Relaxed structures: PtPdSi2

A uniaxial stress strained PtPdSi2 along [010]. Positive strain is tensile. Indices refer to the conventional cell of the ordered crystal (Pmn21). The atoms and the rest of the lattice relaxed, so that the only stress is the imposed one.

PtPdSi2 (Pmn21), -1% uniaxial strain along [010], relaxed in PBE (VASP):
{"group": "Pmn2_1", "cell": {"a": 3.577, "b": 5.577, "c": 6.078}, "sites": [["Pd", "2a", 0, 0.2517, 0.6924], ["Pt", "2a", 0, 0.7502, 0.8076], ["Si", "2a", 0, 0.4258, 0.0796], ["Si", "2a", 0, 0.932, 0.4204]]}

PtPdSi2 (Pmn21), +1% uniaxial strain along [010], relaxed in PBE (VASP):
{"group": "Pmn2_1", "cell": {"a": 3.546, "b": 5.69, "c": 6.054}, "sites": [["Pd", "2a", 0, 0.2508, 0.6932], ["Pt", "2a", 0, 0.7489, 0.8069], ["Si", "2a", 0, 0.4265, 0.0782], ["Si", "2a", 0, 0.9332, 0.4217]]}

PtPdSi2 (Pmn21), +2% uniaxial strain along [010], relaxed in PBE (VASP):
{"group": "Pmn2_1", "cell": {"a": 3.528, "b": 5.746, "c": 6.047}, "sites": [["Pd", "2a", 0, 0.2501, 0.6936], ["Pt", "2a", 0, 0.7481, 0.8065], ["Si", "2a", 0, 0.4269, 0.0773], ["Si", "2a", 0, 0.9338, 0.4226]]}

PtPdSi2 (Pmn21), +2% uniaxial strain along [010], other dimensions held, relaxed in PBE (VASP):
{"group": "Pmn2_1", "cell": {"a": 3.561, "b": 5.746, "c": 6.068}, "sites": [["Pd", "2a", 0, 0.2491, 0.694], ["Pt", "2a", 0, 0.747, 0.806], ["Si", "2a", 0, 0.4273, 0.0782], ["Si", "2a", 0, 0.9345, 0.4217]]}
